Relaxed structures: V2Sn

Biaxial strain was applied to V2Sn in the (100) plane. Positive strain is tensile. The atoms and the rest of the lattice relaxed, so that the only stress is the imposed one.

V2Sn (I4/mmm), relaxed in rev-vdW-DF2 (VASP):
{"group": "I4/mmm", "cell": {"a": 3.252, "c": 8.917}, "sites": [["Sn", "2a", 0, 0, 0], ["V", "4e", 0, 0, 0.3129]]}

V2Sn (I4/mmm), relaxed in GAM (VASP):
{"group": "I4/mmm", "cell": {"a": 3.253, "c": 8.95}, "sites": [["Sn", "2a", 0, 0, 0], ["V", "4e", 0, 0, 0.3146]]}

V2Sn (I4/mmm), relaxed in r2SCAN+SOC (our DFT code):
{"group": "I4/mmm", "cell": {"a": 3.254, "c": 8.875}, "sites": [["Sn", "2a", 0, 0, 0], ["V", "4e", 0, 0, 0.3142]]}

V2Sn (I4/mmm), -2% biaxial strain in the (100) plane, relaxed in r2SCAN (our DFT code):
{"group": "Immm", "cell": {"a": 3.189, "b": 3.323, "c": 8.701}, "sites": [["Sn", "2a", 0, 0, 0], ["V", "4i", 0, 0, 0.3161]]}

V2Sn (I4/mmm), -2% biaxial strain in the (100) plane, relaxed in PBEsol (our DFT code):
{"group": "Immm", "cell": {"a": 3.165, "b": 3.296, "c": 8.666}, "sites": [["Sn", "2a", 0, 0, 0], ["V", "4i", 0, 0, 0.3152]]}

V2Sn (I4/mmm), -2% biaxial strain in the (100) plane, relaxed in GAM (VASP):
{"group": "Immm", "cell": {"a": 3.188, "b": 3.316, "c": 8.771}, "sites": [["Sn", "2a", 0, 0, 0], ["V", "4i", 0, 0, 0.3162]]}

V2Sn (I4/mmm), -2% biaxial strain in the (100) plane, relaxed in r2SCAN+SOC (our DFT code):
{"group": "Immm", "cell": {"a": 3.189, "b": 3.323, "c": 8.697}, "sites": [["Sn", "2a", 0, 0, 0], ["V", "4i", 0, 0, 0.3162]]}

V2Sn (I4/mmm), -2% biaxial strain in the (100) plane, relaxed in HSE06 (our DFT code):
{"group": "Immm", "cell": {"a": 3.163, "b": 3.297, "c": 8.702}, "sites": [["Sn", "2a", 0, 0, 0], ["V", "4i", 0, 0, 0.3146]]}

V2Sn (I4/mmm), -1% biaxial strain in the (100) plane, relaxed in r2SCAN (our DFT code):
{"group": "Immm", "cell": {"a": 3.221, "b": 3.288, "c": 8.79}, "sites": [["Sn", "2a", 0, 0, 0], ["V", "4i", 0, 0, 0.3151]]}

V2Sn (I4/mmm), -1% biaxial strain in the (100) plane, relaxed in PBEsol (our DFT code):
{"group": "Immm", "cell": {"a": 3.198, "b": 3.262, "c": 8.755}, "sites": [["Sn", "2a", 0, 0, 0], ["V", "4i", 0, 0, 0.3142]]}

V2Sn (I4/mmm), -1% biaxial strain in the (100) plane, relaxed in GAM (VASP):
{"group": "Immm", "cell": {"a": 3.221, "b": 3.283, "c": 8.86}, "sites": [["Sn", "2a", 0, 0, 0], ["V", "4i", 0, 0, 0.3154]]}

V2Sn (I4/mmm), -1% biaxial strain in the (100) plane, relaxed in r2SCAN+SOC (our DFT code):
{"group": "Immm", "cell": {"a": 3.222, "b": 3.288, "c": 8.785}, "sites": [["Sn", "2a", 0, 0, 0], ["V", "4i", 0, 0, 0.3152]]}

V2Sn (I4/mmm), -1% biaxial strain in the (100) plane, relaxed in HSE06 (our DFT code):
{"group": "Immm", "cell": {"a": 3.196, "b": 3.264, "c": 8.791}, "sites": [["Sn", "2a", 0, 0, 0], ["V", "4i", 0, 0, 0.3137]]}

V2Sn (I4/mmm), +1% biaxial strain in the (100) plane, relaxed in r2SCAN (our DFT code):
{"group": "Immm", "cell": {"a": 3.222, "b": 3.286, "c": 8.967}, "sites": [["Sn", "2a", 0, 0, 0], ["V", "4i", 0, 0, 0.3131]]}

V2Sn (I4/mmm), +1% biaxial strain in the (100) plane, relaxed in PBEsol (our DFT code):
{"group": "Immm", "cell": {"a": 3.2, "b": 3.262, "c": 8.931}, "sites": [["Sn", "2a", 0, 0, 0], ["V", "4i", 0, 0, 0.3123]]}

V2Sn (I4/mmm), +1% biaxial strain in the (100) plane, relaxed in GAM (VASP):
{"group": "Immm", "cell": {"a": 3.226, "b": 3.286, "c": 9.039}, "sites": [["Sn", "2a", 0, 0, 0], ["V", "4i", 0, 0, 0.314]]}

V2Sn (I4/mmm), +1% biaxial strain in the (100) plane, relaxed in r2SCAN+SOC (our DFT code):
{"group": "Immm", "cell": {"a": 3.223, "b": 3.287, "c": 8.963}, "sites": [["Sn", "2a", 0, 0, 0], ["V", "4i", 0, 0, 0.3131]]}

V2Sn (I4/mmm), +1% biaxial strain in the (100) plane, relaxed in HSE06 (our DFT code):
{"group": "Immm", "cell": {"a": 3.196, "b": 3.26, "c": 8.968}, "sites": [["Sn", "2a", 0, 0, 0], ["V", "4i", 0, 0, 0.3118]]}

V2Sn (I4/mmm), +2% biaxial strain in the (100) plane, relaxed in r2SCAN (our DFT code):
{"group": "Immm", "cell": {"a": 3.195, "b": 3.319, "c": 9.056}, "sites": [["Sn", "2a", 0, 0, 0], ["V", "4i", 0, 0, 0.3122]]}

V2Sn (I4/mmm), +2% biaxial strain in the (100) plane, relaxed in PBEsol (our DFT code):
{"group": "Immm", "cell": {"a": 3.173, "b": 3.294, "c": 9.02}, "sites": [["Sn", "2a", 0, 0, 0], ["V", "4i", 0, 0, 0.3116]]}

V2Sn (I4/mmm), +2% biaxial strain in the (100) plane, relaxed in rev-vdW-DF2 (VASP):
{"group": "Immm", "cell": {"a": 3.195, "b": 3.317, "c": 9.095}, "sites": [["Sn", "2a", 0, 0, 0], ["V", "4i", 0, 0, 0.3112]]}

V2Sn (I4/mmm), +2% biaxial strain in the (100) plane, relaxed in GAM (VASP):
{"group": "Immm", "cell": {"a": 3.201, "b": 3.318, "c": 9.129}, "sites": [["Sn", "2a", 0, 0, 0], ["V", "4i", 0, 0, 0.3135]]}

V2Sn (I4/mmm), +2% biaxial strain in the (100) plane, relaxed in r2SCAN+SOC (our DFT code):
{"group": "Immm", "cell": {"a": 3.195, "b": 3.319, "c": 9.052}, "sites": [["Sn", "2a", 0, 0, 0], ["V", "4i", 0, 0, 0.3123]]}

V2Sn (I4/mmm), +2% biaxial strain in the (100) plane, relaxed in HSE06 (our DFT code):
{"group": "Immm", "cell": {"a": 3.168, "b": 3.293, "c": 9.057}, "sites": [["Sn", "2a", 0, 0, 0], ["V", "4i", 0, 0, 0.311]]}

V2Sn (I4/mmm), +2% biaxial strain in the (100) plane, relaxed in LDA (CP2K):
{"group": "Immm", "cell": {"a": 3.14, "b": 3.258, "c": 8.977}, "sites": [["Sn", "2a", 0, 0, 0], ["V", "4i", 0, 0, 0.3109]]}

V2Sn (I4/mmm), +2% biaxial strain in the (100) plane, other dimensions held, relaxed in r2SCAN (our DFT code):
{"group": "Immm", "cell": {"a": 3.254, "b": 3.319, "c": 9.056}, "sites": [["Sn", "2a", 0, 0, 0], ["V", "4i", 0, 0, 0.3124]]}

V2Sn (I4/mmm), +2% biaxial strain in the (100) plane, other dimensions held, relaxed in PBEsol (our DFT code):
{"group": "Immm", "cell": {"a": 3.23, "b": 3.294, "c": 9.02}, "sites": [["Sn", "2a", 0, 0, 0], ["V", "4i", 0, 0, 0.3116]]}

V2Sn (I4/mmm), +2% biaxial strain in the (100) plane, other dimensions held, relaxed in GAM (VASP):
{"group": "Immm", "cell": {"a": 3.253, "b": 3.318, "c": 9.129}, "sites": [["Sn", "2a", 0, 0, 0], ["V", "4i", 0, 0, 0.3136]]}

V2Sn (I4/mmm), +2% biaxial strain in the (100) plane, other dimensions held, relaxed in r2SCAN+SOC (our DFT code):
{"group": "Immm", "cell": {"a": 3.254, "b": 3.319, "c": 9.052}, "sites": [["Sn", "2a", 0, 0, 0], ["V", "4i", 0, 0, 0.3125]]}

V2Sn (I4/mmm), +2% biaxial strain in the (100) plane, other dimensions held, relaxed in HSE06 (our DFT code):
{"group": "Immm", "cell": {"a": 3.228, "b": 3.293, "c": 9.057}, "sites": [["Sn", "2a", 0, 0, 0], ["V", "4i", 0, 0, 0.3111]]}
